Computed properties of ScVSe2Te2 (P-6m2)

The starting structure is that of MoSe2 (P6_3/mmc), with Mo replaced by equal parts of Sc and V and half of the Se replaced by Te in one ordered arrangement.

We optimised the atoms and lattice with plane-wave PBE+D3(BJ) in GPAW, keeping the symmetry. We then ran LAK (VASP) on the result.

Computing times, on virtual CPUs of a shared server
Method | k-points | One run
PBE+D3(BJ) (GPAW) | 12×12×3 | 4.8 min on 6 CPUs
LAK (VASP) | 12×12×3 | not given
One run is the wall time to compute the 6-atom cell from scratch, at fixed geometry with those k-points, plus any analysis of its bands, orbitals and charges, which differs between methods.

A machine-learned potential finds that this structure, once disturbed, distorts and gains at least 50 meV per atom. The density of states is a broadened average over interpolated bands, and can be 20% or more from the value at the Fermi level itself. The spins were started parallel, and another order may lie lower.

The crystal is hexagonal (P-6m2). Its primitive cell in extended XYZ format, in Å:
6
Lattice="3.6893 0 0 -1.8446 3.195 0 0 0 11.9921" pbc="T T T"
Sc 1.845 1.065 5.996
V 0 2.13 0
Se 0 2.13 7.588
Se 0 2.13 4.404
Te 1.845 1.065 1.679
Te 1.845 1.065 10.313

Property | PBE+D3(BJ) | LAK
Formation energy (eV/atom) | −0.700 | n/a
Spin moment per atom (μB) | 0.20 | 0.23
Volume per atom (Å³) | 23.56 | n/a
Density of states at E_F (states/eV per atom) | 0.60 | 0.42

It has no band gap in PBE+D3(BJ), and the states at the Fermi level are mainly V d and Se p.